Relaxed structures from a DFT study of interstitial C in AlF3 (R-3c)

They can include metastable forms and reference structures, such as a clean host or a free molecule. Learned potentials proposed many of the starting structures, and made any amorphous part.

A periodic cell (Al38CF114, charge +2), relaxed in r2SCAN:
153
Lattice="0 0 -12.4844 7.326 9.8692 4.1615 12.21 -1.4099 -4.1615" pbc="T T T"
F 12.674 -0.06 -15.662
Al 12.246 1.29 -14.655
F 11.21 0.319 -13.558
F 6.323 0.363 -13.499
F 8.789 1.084 -13.503
F 13.596 1.109 -13.515
F 11.519 2.78 -13.342
Al 9.769 -0.029 -12.489
Al 4.881 0.06 -12.441
C 11.995 3.573 -12.278
F 10.79 -1.079 -11.466
F 12.716 2.72 -11.508
F 10.808 3.819 -11.526
F 15.534 3.876 -11.511
F 15.615 7.364 -11.474
F 18.088 8.097 -11.468
F 3.433 -0.286 -11.428
F 8.337 -0.338 -11.45
F 5.326 1.438 -11.412
F 10.183 1.388 -11.42
F 8.37 3.162 -11.439
F 5.921 3.902 -11.434
F 12.851 5.803 -11.262
Al 4.891 2.846 -10.4
Al 17.076 7.047 -10.418
Al 9.684 2.714 -10.319
Al 14.794 2.789 -10.285
Al 12.2 7.18 -10.269
F 1.999 0.025 -9.382
F 11.8 0.014 -9.39
F 3.844 1.803 -9.354
F 13.649 1.803 -9.362
F 11.169 2.462 -9.356
F 9.389 4.218 -9.407
F 14.207 4.243 -9.441
F 4.431 4.262 -9.386
F 6.316 5.964 -9.364
F 11.2 6.006 -9.365
F 16.042 5.987 -9.393
F 8.754 6.696 -9.368
F 16.648 8.459 -9.391
F 6.881 -0.015 -9.341
F 8.718 1.675 -9.317
F 6.294 2.482 -9.328
F 11.709 8.545 -9.313
F 13.621 6.814 -9.235
Al 2.431 1.413 -8.332
Al 7.278 1.383 -8.281
Al 12.199 1.388 -8.307
Al 4.881 5.638 -8.34
Al 9.76 5.64 -8.319
Al 14.654 5.658 -8.303
F 13.243 0.325 -7.316
F 3.44 0.369 -7.277
F 1.005 1.089 -7.3
F 10.766 1.054 -7.273
F 7.729 2.808 -7.278
F 12.615 2.797 -7.282
F 2.802 2.865 -7.271
F 15.677 4.547 -7.329
F 5.838 4.559 -7.265
F 10.777 4.566 -7.297
F 8.322 5.27 -7.309
F 13.235 5.256 -7.294
F 5.242 7.028 -7.287
F 15.1 7.039 -7.25
F 10.188 7.055 -7.293
F 8.325 8.771 -7.31
F 13.218 8.817 -7.278
F 8.305 0.323 -7.24
F 5.87 1.049 -7.247
Al 0.022 0.002 -6.264
Al 12.202 4.212 -6.252
Al 9.758 8.472 -6.26
Al 4.856 -0.02 -6.24
Al 9.75 -0.021 -6.234
Al 7.316 4.223 -6.243
Al 14.656 8.467 -6.243
F 6.296 -0.452 -5.209
F 11.168 -0.374 -5.19
F 4.495 1.39 -5.172
F 9.351 1.377 -5.158
F 14.191 1.372 -5.211
F 6.353 3.127 -5.186
F 11.189 3.162 -5.196
F 3.982 3.907 -5.166
F 8.759 3.897 -5.196
F 13.629 3.854 -5.204
F 6.886 5.647 -5.236
F 11.807 5.637 -5.228
F 16.679 5.641 -5.211
F 8.748 7.404 -5.218
F 13.657 7.387 -5.204
F 18.566 7.39 -5.225
F 6.292 8.126 -5.228
F 16.114 8.145 -5.224
F 11.212 8.151 -5.248
Al 9.765 2.835 -4.159
Al 14.676 2.772 -4.229
Al 7.302 7.065 -4.198
Al 12.197 7.065 -4.22
Al 17.145 7.078 -4.211
Al 4.951 2.786 -4.114
F 15.24 4.238 -3.322
F 8.278 5.96 -3.16
F 13.264 5.968 -3.155
F 10.713 6.739 -3.249
F 2.898 -0.02 -3.119
F 7.804 0.035 -3.101
F 5.933 1.718 -3.089
F 10.821 1.788 -3.092
F 3.476 2.47 -3.127
F 8.366 2.497 -3.091
F 13.244 2.479 -3.084
F 5.372 4.217 -3.116
F 10.213 4.254 -3.087
F 5.879 6.726 -3.146
F 15.679 6.824 -3.146
F 12.6 8.432 -3.12
F 7.756 8.463 -3.147
F 17.539 8.467 -3.134
Al 14.822 5.586 -2.308
Al 9.707 5.716 -2.162
Al 2.452 1.388 -2.093
Al 4.902 5.636 -2.102
Al 7.356 1.43 -2.039
F 13.878 4.39 -1.325
F 11.296 5.687 -1.181
F 1.419 0.3 -1.088
F 3.882 4.507 -1.134
F 16.122 5.352 -1.104
F 9.298 7.095 -1.086
F 16.012 8.714 -1.065
F 11.188 8.774 -1.051
F 3.875 1.114 -1.022
F 6.947 2.85 -1.03
F 8.839 4.626 -1.009
F 6.338 5.314 -1.047
F 8.77 9.559 -1.042
F 13.934 6.725 -0.907
Al 12.76 5.323 -0.403
Al 7.349 4.255 -0.003
Al 9.758 8.465 -0.003
Al 14.652 8.526 0.08
F 3.464 3.163 1.018
F 7.767 5.639 1.043
F 5.892 7.389 1.019
F 10.843 7.375 1.015
F 8.355 8.106 1.046
F 13.225 8.216 1.118
Al 7.324 7.035 2.071
F 6.872 8.425 3.099
Al 7.32 9.812 4.117

A periodic cell (Al38CF114, charge +4), relaxed in r2SCAN:
153
Lattice="0 0 -12.4844 7.326 9.8692 4.1615 12.21 -1.4099 -4.1615" pbc="T T T"
F 12.648 -0.06 -15.639
Al 12.205 1.339 -14.613
F 11.192 0.285 -13.577
F 13.633 1.095 -13.562
F 11.754 2.751 -13.57
F 6.29 0.342 -13.526
F 8.734 1.057 -13.496
F 13.688 4.485 -13.362
F 16.14 5.388 -13.313
Al 4.848 0.033 -12.489
Al 9.785 -0.01 -12.508
Al 12.13 4.066 -12.5
Al 14.643 5.626 -12.394
F 10.827 -1.089 -11.494
F 3.382 -0.297 -11.496
F 5.272 1.444 -11.463
F 10.21 1.413 -11.47
F 15.442 4.171 -11.462
F 13.007 5.665 -11.458
F 15.509 7.039 -11.465
F 18.017 8.029 -11.5
F 8.399 -0.396 -11.417
F 13.147 3.124 -11.361
F 8.345 3.159 -11.443
F 5.904 3.917 -11.419
F 10.781 3.925 -11.4
Al 4.911 2.838 -10.394
Al 9.763 2.792 -10.385
Al 14.591 2.75 -10.335
Al 17.155 6.994 -10.328
Al 12.209 7.104 -10.337
F 11.739 -0.086 -9.354
F 1.948 0.035 -9.43
F 6.967 -0.029 -9.357
F 8.767 1.715 -9.365
F 3.861 1.794 -9.406
F 11.204 2.434 -9.36
F 6.322 2.479 -9.357
F 11.23 5.94 -9.415
F 6.347 5.999 -9.437
F 8.784 6.707 -9.405
F 16.634 8.426 -9.41
F 13.631 1.661 -9.341
F 9.353 4.208 -9.349
F 14.242 4.184 -9.289
F 4.456 4.285 -9.338
F 16.094 5.939 -9.317
F 13.645 6.7 -9.308
F 11.741 8.468 -9.337
Al 2.443 1.435 -8.388
Al 7.344 1.408 -8.319
Al 12.179 1.353 -8.311
Al 5.049 5.624 -8.326
Al 9.772 5.629 -8.333
Al 14.659 5.623 -8.272
F 3.448 0.311 -7.392
F 13.194 0.224 -7.341
F 8.344 0.308 -7.261
F 5.892 1.025 -7.334
F 1.047 1.148 -7.302
F 7.779 2.804 -7.282
F 12.644 2.765 -7.266
F 2.872 2.901 -7.344
F 5.872 4.521 -7.257
F 10.806 4.594 -7.277
F 8.324 5.29 -7.292
F 10.182 7.068 -7.328
F 8.236 8.733 -7.345
F 13.203 8.825 -7.289
F 10.761 1.097 -7.234
F 15.746 4.587 -7.208
F 13.279 5.243 -7.208
F 5.379 6.967 -7.182
F 15.084 7.027 -7.224
Al 0.095 0.026 -6.34
Al 4.853 -0.033 -6.337
Al 9.676 8.498 -6.331
Al 14.633 8.483 -6.281
Al 7.355 4.198 -6.224
Al 12.196 4.175 -6.247
Al 9.732 0.1 -6.15
F 14.144 1.258 -5.312
F 4.384 1.351 -5.303
F 6.321 3.067 -5.268
F 3.888 3.873 -5.255
F 18.615 7.306 -5.349
F 8.765 7.373 -5.251
F 11.126 8.225 -5.283
F 6.279 -0.313 -5.25
F 11.181 3.154 -5.197
F 8.764 3.911 -5.159
F 6.892 5.604 -5.173
F 11.872 5.631 -5.167
F 13.599 7.433 -5.212
F 11.147 -0.292 -5.13
F 9.249 1.446 -5.149
F 13.648 3.794 -5.148
F 16.134 7.987 -5.126
F 6.335 8.107 -5.132
F 15.326 5.633 -4.832
Al 14.598 2.556 -4.314
Al 4.887 2.675 -4.262
Al 12.07 7.174 -4.327
Al 7.384 7.016 -4.16
Al 17.421 7.374 -4.158
Al 9.757 2.83 -4.121
C 15.008 5.621 -3.543
F 13.712 5.743 -3.311
F 2.938 -0.099 -3.171
F 5.91 1.631 -3.193
F 10.798 1.716 -3.163
F 3.45 2.408 -3.189
F 5.395 4.049 -3.215
F 8.414 5.961 -3.15
F 12.658 8.374 -3.16
F 7.826 8.451 -3.167
F 7.816 -0.044 -3.078
F 8.335 2.486 -3.072
F 13.276 2.454 -3.138
F 10.249 4.192 -3.072
F 10.925 6.621 -3.107
F 15.423 4.467 -3.027
F 5.927 6.646 -3.047
F 15.646 6.671 -2.976
F 17.616 8.558 -2.998
Al 2.433 1.275 -2.179
Al 4.974 5.373 -2.249
Al 7.315 1.405 -2.063
Al 9.806 5.594 -2.07
F 1.395 0.243 -1.113
F 3.846 1.071 -1.083
F 6.851 2.834 -1.055
F 3.844 4.551 -1.082
F 8.735 4.564 -1.056
F 9.383 7.009 -1.078
F 11.223 8.736 -1.131
F 8.801 9.514 -1.087
F 6.205 5.311 -1.005
F 11.254 5.266 -0.99
F 16.041 8.766 -1.016
F 14.14 7.033 -0.873
Al 9.817 8.407 -0.068
Al 19.491 8.428 -0.05
Al 7.33 4.205 0.005
Al 14.572 8.588 -0.011
F 5.819 7.415 0.88
F 3.471 3.258 1.021
F 7.723 5.666 0.976
F 10.868 7.313 0.974
F 8.347 8.11 0.965
F 13.239 8.182 1.12
Al 7.388 7.055 2.032
F 6.837 8.457 3.006

A periodic cell (Al38CF114), relaxed in r2SCAN:
153
Lattice="0 0 -12.4844 7.326 9.8692 4.1615 12.21 -1.4099 -4.1615" pbc="T T T"
F 12.656 0.006 -15.612
Al 12.211 1.449 -14.576
F 11.777 2.869 -13.551
F 6.314 0.342 -13.532
F 11.147 0.44 -13.546
F 8.732 1.069 -13.508
F 13.625 1.173 -13.486
Al 4.894 -0.001 -12.494
Al 9.767 0.009 -12.486
Al 12.218 4.24 -12.483
F 10.819 -1.046 -11.463
F 3.466 -0.378 -11.482
F 8.341 3.149 -11.452
F 8.353 -0.349 -11.438
F 5.294 1.407 -11.438
F 10.194 1.406 -11.437
F 3.455 3.167 -11.441
F 13.231 3.171 -11.441
F 5.902 3.887 -11.442
F 10.788 3.886 -11.441
F 15.666 3.929 -11.424
F 12.649 5.644 -11.446
F 15.679 7.399 -11.446
F 18.145 8.096 -11.424
Al 12.218 -1.395 -10.38
Al 4.89 2.828 -10.401
Al 9.772 2.807 -10.41
Al 14.655 2.866 -10.373
Al 12.217 7.045 -10.405
Al 17.096 7.037 -10.402
F 0.506 0.003 -9.364
C 1.823 0 -9.361
F 6.906 0 -9.363
F 8.761 1.741 -9.366
F 13.641 1.769 -9.36
F 6.324 2.481 -9.363
F 11.2 2.477 -9.361
F 4.466 4.243 -9.363
F 9.331 4.206 -9.377
F 11.2 5.947 -9.396
F 6.319 5.982 -9.364
F 16.056 5.985 -9.374
F 8.758 6.691 -9.367
F 11.795 8.454 -9.372
F 16.707 8.459 -9.363
F 11.76 -0.011 -9.315
F 3.88 1.795 -9.339
F 14.21 4.252 -9.343
F 13.635 6.718 -9.349
Al 9.771 5.596 -8.352
Al 7.331 1.407 -8.324
Al 12.211 1.414 -8.316
Al 4.886 5.646 -8.323
Al 14.649 5.654 -8.307
Al 2.462 1.517 -8.238
F 8.36 8.691 -7.429
F 8.344 0.338 -7.285
F 13.233 0.348 -7.288
F 5.907 1.068 -7.277
F 10.785 1.082 -7.262
F 7.753 2.817 -7.287
F 12.645 2.821 -7.281
F 10.785 4.534 -7.304
F 5.896 4.571 -7.285
F 15.67 4.578 -7.279
F 8.343 5.29 -7.287
F 13.218 5.311 -7.272
F 10.252 6.977 -7.32
F 5.311 7.053 -7.293
F 15.081 7.054 -7.273
F 13.236 8.804 -7.288
F 3.467 0.38 -7.239
F 2.927 2.894 -7.242
F 1.034 1.179 -7.133
Al 9.788 8.353 -6.323
Al 4.896 0.005 -6.229
Al 9.772 0.003 -6.24
Al 7.326 4.221 -6.246
Al 12.213 4.226 -6.244
Al 14.657 8.461 -6.236
F 6.325 -0.339 -5.198
F 11.197 -0.338 -5.19
F 4.472 1.42 -5.19
F 9.342 1.412 -5.204
F 14.242 1.415 -5.203
F 6.316 3.147 -5.209
F 11.201 3.163 -5.208
F 3.876 3.927 -5.169
F 8.761 3.888 -5.207
F 13.652 3.893 -5.209
F 6.89 5.594 -5.176
F 11.792 5.627 -5.197
F 16.67 5.641 -5.197
F 8.743 7.285 -5.24
F 13.649 7.389 -5.197
F 18.522 7.39 -5.213
F 6.266 8.02 -5.181
F 11.206 8.076 -5.222
F 16.087 8.122 -5.196
Al 4.89 2.831 -4.157
Al 9.77 2.824 -4.169
Al 14.66 2.825 -4.165
Al 12.216 7.043 -4.16
Al 17.099 7.051 -4.161
Al 7.329 7.011 -4.149
F 2.871 0.002 -3.12
F 7.752 0.003 -3.12
F 5.898 1.755 -3.12
F 10.793 1.761 -3.149
F 3.458 2.487 -3.121
F 8.344 2.481 -3.12
F 13.223 2.496 -3.136
F 5.316 4.232 -3.109
F 10.192 4.231 -3.12
F 15.078 4.235 -3.123
F 8.339 5.967 -3.102
F 13.226 5.982 -3.117
F 5.911 6.703 -3.091
F 10.781 6.706 -3.121
F 15.668 6.713 -3.12
F 7.774 8.456 -3.115
F 12.621 8.463 -3.122
F 17.522 8.46 -3.119
Al 2.451 1.417 -2.085
Al 7.325 1.414 -2.084
Al 4.889 5.641 -2.07
Al 9.778 5.637 -2.072
Al 14.66 5.644 -2.081
F 1.43 0.353 -1.058
F 3.88 1.072 -1.045
F 6.903 2.825 -1.045
F 3.881 4.57 -1.038
F 8.771 4.565 -1.032
F 13.652 4.577 -1.038
F 6.319 5.298 -1.03
F 11.208 5.32 -1.03
F 16.09 5.304 -1.044
F 9.356 7.049 -1.037
F 14.24 7.054 -1.04
F 11.21 8.802 -1.031
F 16.089 8.802 -1.04
F 8.757 9.518 -1.021
Al 7.332 4.226 0
Al 9.778 8.456 0.006
Al 14.661 8.462 0.002
F 7.753 5.632 1.042
F 5.901 7.38 1.022
F 10.788 7.387 1.04
F 8.351 8.11 1.047
F 13.232 8.115 1.041
Al 7.326 7.045 2.074
F 6.877 8.471 3.075
Al 7.334 9.855 4.139

A periodic cell (Al38CF114, charge -2), relaxed in r2SCAN:
153
Lattice="0 0 -12.4844 7.326 9.8692 4.1615 12.21 -1.4099 -4.1615" pbc="T T T"
F 12.698 -0.027 -15.586
Al 12.166 1.41 -14.572
F 6.339 0.396 -13.572
F 8.794 1.063 -13.52
F 13.644 1.085 -13.513
F 11.272 0.279 -13.445
F 11.825 2.8 -13.433
Al 4.925 0.014 -12.52
Al 9.803 -0.01 -12.49
Al 12.218 4.23 -12.449
F 3.512 -0.358 -11.451
F 8.358 -0.346 -11.455
F 5.31 1.415 -11.472
F 5.898 3.89 -11.478
F 15.631 3.874 -11.466
F 10.765 -1.091 -11.411
F 10.198 1.405 -11.437
F 8.319 3.143 -11.399
F 13.221 3.148 -11.413
F 10.795 3.883 -11.392
F 12.7 5.607 -11.355
F 15.672 7.388 -11.424
F 18.134 8.087 -11.413
Al 4.88 2.83 -10.437
Al 9.768 2.807 -10.392
Al 14.639 2.813 -10.388
Al 12.231 7.044 -10.391
Al 17.107 7.028 -10.374
F 2.062 0.049 -9.415
F 6.876 0.018 -9.429
F 11.819 -0.015 -9.386
F 8.761 1.716 -9.387
F 3.879 1.789 -9.363
F 6.296 2.455 -9.43
F 9.356 4.226 -9.361
F 14.226 4.229 -9.366
F 4.422 4.268 -9.447
F 6.291 6.005 -9.369
F 11.187 6 -9.359
F 16.042 5.97 -9.36
F 8.763 6.719 -9.375
F 11.814 8.477 -9.382
F 16.67 8.454 -9.356
F 13.621 1.772 -9.322
F 11.191 2.466 -9.345
F 13.629 6.719 -9.306
Al 7.311 1.384 -8.36
Al 4.842 5.651 -8.358
Al 2.438 1.419 -8.336
Al 12.177 1.384 -8.302
Al 9.752 5.645 -8.316
Al 14.637 5.614 -8.296
F 7.643 2.851 -7.462
F 8.292 0.272 -7.363
F 5.798 4.495 -7.418
F 8.276 5.309 -7.365
F 8.396 8.827 -7.376
F 3.465 0.347 -7.297
F 13.232 0.333 -7.292
F 1.022 1.03 -7.296
F 10.75 1.01 -7.316
F 5.879 1.09 -7.296
F 2.853 2.806 -7.254
F 10.765 4.599 -7.283
F 15.66 4.554 -7.265
F 13.216 5.206 -7.293
F 5.265 7.033 -7.291
F 15.069 7.022 -7.255
F 10.186 7.053 -7.284
F 13.265 8.803 -7.336
F 12.53 2.771 -7.198
Al 7.215 4.23 -6.364
Al 9.764 8.475 -6.262
Al 14.673 8.466 -6.26
Al 4.897 0.01 -6.243
Al 9.714 0.01 -6.21
Al 12.132 4.21 -6.173
F 8.58 3.611 -5.501
F 6.716 5.674 -5.455
F 6.201 3.171 -5.305
F 8.613 7.563 -5.309
F 11.196 -0.373 -5.213
F 6.318 -0.335 -5.188
F 9.204 1.271 -5.233
F 4.441 1.4 -5.191
F 14.24 1.407 -5.209
F 13.604 3.837 -5.186
F 3.834 3.892 -5.175
F 16.688 5.638 -5.191
F 11.994 5.727 -5.25
F 18.538 7.385 -5.174
F 13.667 7.467 -5.186
F 11.165 8.116 -5.171
F 16.099 8.124 -5.214
F 11.012 3.372 -5.084
F 6.251 8.078 -5.134
F 9.726 5.544 -4.691
Al 12.204 -1.379 -4.16
Al 4.889 2.82 -4.168
Al 7.366 6.886 -4.174
Al 17.099 7.062 -4.153
Al 14.632 2.815 -4.149
Al 12.234 7.089 -4.141
Al 9.449 3.811 -4
C 8.537 5.508 -3.413
F 5.966 1.786 -3.167
F 2.885 0.008 -3.12
F 7.778 0.002 -3.133
F 3.47 2.465 -3.115
F 13.256 2.47 -3.081
F 8.436 2.559 -3.107
F 5.286 4.209 -3.108
F 15.079 4.228 -3.113
F 13.276 5.998 -3.144
F 5.879 6.666 -3.12
F 15.669 6.705 -3.121
F 7.725 8.405 -3.096
F 12.711 8.522 -3.144
F 17.504 8.456 -3.117
F 10.797 1.632 -3.045
F 10.977 6.82 -2.929
F 10.679 4.181 -2.754
Al 2.442 1.411 -2.08
Al 7.432 1.46 -2.141
Al 4.898 5.631 -2.073
Al 14.641 5.647 -2.08
Al 7.339 9.82 -2.098
Al 9.867 5.675 -2.003
F 1.428 0.347 -1.072
F 6.964 2.835 -1.053
F 16.075 8.668 -1.08
F 3.877 1.07 -1.047
F 3.868 4.584 -1.025
F 13.642 4.574 -1.029
F 6.345 5.29 -1.045
F 16.066 5.33 -1.044
F 14.198 7.039 -1.022
F 9.336 7.077 -0.971
F 11.214 8.815 -1.037
F 8.771 9.539 -1.03
F 8.858 4.581 -0.872
F 11.248 5.443 -0.821
Al 7.367 4.234 0.005
Al 9.782 8.471 0.011
Al 14.678 8.461 -0.001
F 3.461 3.138 1.002
F 5.898 7.395 1.044
F 7.725 5.646 1.076
F 10.809 7.413 1.058
F 8.348 8.146 1.069
F 13.251 8.108 1.055
Al 7.324 7.071 2.09
F 6.899 8.463 3.129

A periodic cell (Al38CF114, charge -1, atomic moments summing to 0.5 μB), relaxed in r2SCAN:
153
Lattice="0 0 -12.4844 7.326 9.8692 4.1615 12.21 -1.4099 -4.1615" pbc="T T T"
F 12.629 0.034 -15.639
Al 12.232 1.436 -14.561
F 11.755 2.894 -13.572
F 6.315 0.344 -13.531
F 11.12 0.488 -13.539
F 8.722 1.068 -13.495
F 13.621 1.269 -13.464
Al 4.892 -0.007 -12.491
Al 9.779 0.01 -12.482
Al 12.213 4.238 -12.493
F 12.643 5.643 -11.452
F 10.793 -1.046 -11.443
F 8.354 -0.35 -11.44
F 5.31 1.406 -11.443
F 10.181 1.414 -11.423
F 3.466 3.171 -11.446
F 8.344 3.163 -11.436
F 13.22 3.18 -11.439
F 5.906 3.881 -11.441
F 10.785 3.896 -11.438
F 15.666 3.911 -11.439
F 15.673 7.401 -11.445
F 18.117 8.099 -11.445
Al 4.893 2.816 -10.394
Al 9.778 2.821 -10.398
Al 14.656 2.831 -10.399
Al 12.214 7.044 -10.412
Al 17.104 7.042 -10.405
F 0.391 0 -9.363
C 1.826 0 -9.363
F 6.921 0 -9.362
F 8.773 1.751 -9.352
F 13.644 1.766 -9.352
F 6.351 2.489 -9.37
F 11.206 2.481 -9.354
F 9.35 4.223 -9.363
F 14.226 4.231 -9.356
F 4.484 4.256 -9.381
F 6.321 5.99 -9.366
F 11.201 5.963 -9.385
F 16.045 5.985 -9.391
F 8.76 6.694 -9.376
F 13.634 6.704 -9.359
F 11.82 8.461 -9.402
F 16.706 8.461 -9.364
F 11.75 -0.021 -9.301
F 3.927 1.815 -9.31
Al 7.339 1.41 -8.32
Al 12.215 1.403 -8.319
Al 2.424 1.455 -8.296
Al 4.888 5.643 -8.327
Al 9.772 5.63 -8.327
Al 14.652 5.64 -8.321
Al 7.348 9.851 -8.311
F 8.331 8.643 -7.46
F 10.812 9.457 -7.364
F 8.36 0.341 -7.283
F 13.236 0.347 -7.281
F 5.931 1.068 -7.265
F 10.792 1.085 -7.256
F 7.759 2.817 -7.277
F 12.643 2.816 -7.282
F 2.905 2.867 -7.264
F 10.79 4.548 -7.296
F 5.897 4.566 -7.287
F 15.674 4.572 -7.287
F 8.337 5.281 -7.289
F 13.225 5.3 -7.282
F 10.231 7.002 -7.3
F 15.085 7.044 -7.282
F 5.297 7.052 -7.305
F 13.256 8.797 -7.299
F 3.488 0.412 -7.201
F 1.005 1.228 -7.104
Al 0.022 0.021 -6.253
Al 9.749 8.415 -6.268
Al 4.894 0.006 -6.234
Al 9.786 0 -6.234
Al 7.326 4.223 -6.237
Al 12.218 4.223 -6.245
Al 14.663 8.457 -6.241
F 8.738 7.192 -5.262
F 11.254 8.055 -5.256
F 6.33 -0.342 -5.2
F 11.204 -0.349 -5.192
F 4.493 1.405 -5.161
F 9.349 1.407 -5.195
F 14.249 1.415 -5.206
F 6.32 3.135 -5.207
F 11.205 3.157 -5.212
F 3.88 3.908 -5.184
F 8.764 3.878 -5.203
F 13.662 3.885 -5.22
F 6.871 5.568 -5.157
F 11.815 5.611 -5.188
F 16.675 5.644 -5.205
F 13.677 7.378 -5.193
F 18.531 7.401 -5.21
F 6.234 7.973 -5.186
F 16.097 8.123 -5.203
Al 4.891 2.827 -4.156
Al 9.779 2.822 -4.162
Al 14.663 2.821 -4.162
Al 7.348 7.026 -4.166
Al 12.217 7.053 -4.171
Al 17.112 7.055 -4.17
F 2.875 0 -3.12
F 7.75 0.004 -3.12
F 5.904 1.762 -3.11
F 10.801 1.772 -3.144
F 3.458 2.487 -3.119
F 8.349 2.478 -3.113
F 13.221 2.507 -3.146
F 5.314 4.224 -3.108
F 10.195 4.235 -3.121
F 15.082 4.24 -3.131
F 8.333 5.956 -3.094
F 13.232 5.99 -3.122
F 5.917 6.689 -3.096
F 10.789 6.705 -3.123
F 15.678 6.713 -3.126
F 7.745 8.428 -3.087
F 12.636 8.462 -3.121
F 17.523 8.46 -3.119
Al 2.455 1.41 -2.079
Al 7.328 1.415 -2.076
Al 4.895 5.642 -2.077
Al 9.777 5.644 -2.079
Al 14.662 5.646 -2.089
F 1.435 0.352 -1.055
F 3.895 1.079 -1.056
F 16.09 5.304 -1.05
F 6.91 2.829 -1.039
F 3.884 4.576 -1.04
F 8.774 4.57 -1.026
F 13.65 4.585 -1.043
F 6.319 5.296 -1.026
F 11.205 5.332 -1.029
F 9.354 7.051 -1.039
F 14.248 7.056 -1.048
F 11.224 8.79 -1.022
F 16.091 8.802 -1.04
F 8.761 9.523 -1.024
Al 7.335 4.231 0.007
Al 9.779 8.461 -0.003
Al 14.664 8.462 -0.001
F 7.75 5.641 1.043
F 5.905 7.378 1.016
F 10.784 7.384 1.035
F 8.352 8.113 1.039
F 13.234 8.107 1.03
Al 7.329 7.059 2.078
F 6.868 8.486 3.058

A periodic cell (Al38CF114, charge +1, atomic moments summing to 0.7 μB), relaxed in r2SCAN:
153
Lattice="0 0 -12.4844 7.326 9.8692 4.1615 12.21 -1.4099 -4.1615" pbc="T T T"
F 12.658 -0.012 -15.591
Al 12.187 1.455 -14.591
F 11.143 0.44 -13.552
F 6.304 0.342 -13.537
F 8.727 1.066 -13.517
F 13.633 1.054 -13.488
F 11.811 2.845 -13.534
Al 4.892 0.002 -12.497
Al 9.75 0.011 -12.488
Al 12.223 4.245 -12.475
F 10.839 -1.039 -11.478
F 8.337 3.137 -11.468
F 3.448 -0.355 -11.423
F 8.346 -0.352 -11.438
F 5.282 1.404 -11.435
F 10.195 1.398 -11.446
F 3.444 3.163 -11.437
F 13.245 3.169 -11.44
F 5.895 3.884 -11.441
F 10.789 3.876 -11.447
F 15.665 3.953 -11.411
F 12.656 5.647 -11.445
F 15.677 7.403 -11.449
F 18.167 8.085 -11.411
Al 12.205 -1.404 -10.364
Al 4.881 2.829 -10.411
Al 9.765 2.794 -10.425
Al 12.215 7.047 -10.404
Al 17.08 7.028 -10.407
Al 14.656 2.91 -10.343
F 0.373 0 -9.363
C 1.609 0 -9.363
F 6.889 0.002 -9.365
F 3.828 1.742 -9.364
F 8.747 1.733 -9.38
F 13.647 1.777 -9.364
F 6.291 2.469 -9.359
F 11.193 2.476 -9.365
F 9.307 4.188 -9.397
F 11.199 5.926 -9.416
F 6.312 5.969 -9.37
F 16.049 5.988 -9.366
F 8.764 6.683 -9.366
F 16.715 8.456 -9.366
F 11.786 0.007 -9.349
F 4.444 4.219 -9.346
F 14.184 4.274 -9.328
F 13.628 6.734 -9.337
F 11.769 8.448 -9.349
Al 9.772 5.555 -8.383
Al 7.324 1.405 -8.329
Al 12.212 1.425 -8.317
Al 4.881 5.645 -8.324
Al 14.64 5.667 -8.292
Al 2.521 1.593 -8.173
F 8.405 8.735 -7.376
F 8.331 0.338 -7.289
F 13.226 0.348 -7.291
F 3.447 0.358 -7.301
F 5.888 1.071 -7.285
F 10.782 1.075 -7.277
F 7.744 2.817 -7.297
F 12.648 2.824 -7.278
F 10.781 4.511 -7.318
F 5.894 4.574 -7.285
F 15.661 4.584 -7.272
F 8.355 5.291 -7.293
F 13.208 5.325 -7.259
F 10.303 6.933 -7.348
F 5.313 7.053 -7.295
F 15.076 7.062 -7.264
F 13.218 8.806 -7.284
F 1.076 1.136 -7.19
F 2.978 2.939 -7.215
Al 9.848 8.279 -6.39
Al 7.327 4.219 -6.257
Al 4.895 0.006 -6.23
Al 9.76 0.005 -6.25
Al 12.206 4.229 -6.243
Al 14.647 8.466 -6.23
F 6.314 -0.334 -5.199
F 11.188 -0.335 -5.191
F 4.45 1.434 -5.22
F 9.337 1.416 -5.213
F 14.23 1.413 -5.2
F 6.309 3.161 -5.213
F 11.196 3.168 -5.206
F 8.757 3.892 -5.215
F 13.633 3.897 -5.194
F 6.922 5.617 -5.196
F 16.663 5.638 -5.189
F 11.764 5.651 -5.211
F 8.751 7.404 -5.24
F 13.614 7.401 -5.205
F 18.511 7.387 -5.214
F 6.261 8.015 -5.178
F 11.153 8.129 -5.197
F 16.074 8.121 -5.19
F 3.873 3.955 -5.15
Al 4.885 2.838 -4.158
Al 9.757 2.828 -4.177
Al 14.654 2.828 -4.168
Al 12.207 7.042 -4.15
Al 17.086 7.048 -4.152
Al 7.306 7.002 -4.136
F 10.781 1.757 -3.156
F 2.864 0.002 -3.121
F 7.747 0.004 -3.124
F 5.889 1.75 -3.135
F 3.458 2.484 -3.119
F 8.335 2.482 -3.127
F 13.23 2.48 -3.116
F 5.317 4.234 -3.106
F 10.189 4.23 -3.123
F 15.07 4.233 -3.122
F 8.352 5.981 -3.125
F 13.218 5.982 -3.12
F 5.902 6.706 -3.084
F 10.773 6.711 -3.122
F 15.658 6.715 -3.115
F 7.775 8.472 -3.136
F 12.607 8.469 -3.128
F 17.519 8.461 -3.12
Al 2.445 1.42 -2.09
Al 7.317 1.416 -2.093
Al 4.876 5.636 -2.063
Al 9.78 5.632 -2.069
Al 14.653 5.644 -2.078
F 1.425 0.35 -1.054
F 6.89 2.822 -1.052
F 3.861 1.063 -1.03
F 3.873 4.563 -1.037
F 8.756 4.568 -1.046
F 13.65 4.574 -1.038
F 6.311 5.299 -1.027
F 11.208 5.306 -1.033
F 16.087 5.297 -1.047
F 9.353 7.049 -1.041
F 14.232 7.054 -1.038
F 11.191 8.817 -1.048
F 16.082 8.806 -1.042
F 8.751 9.52 -1.028
Al 7.326 4.221 -0.006
Al 9.774 8.453 0.009
Al 14.653 8.464 -0.001
F 7.752 5.624 1.039
F 5.899 7.388 1.034
F 10.791 7.391 1.036
F 8.345 8.106 1.046
F 13.227 8.124 1.049
Al 7.328 7.031 2.072
F 6.903 8.45 3.106
Al 7.322 9.863 4.119
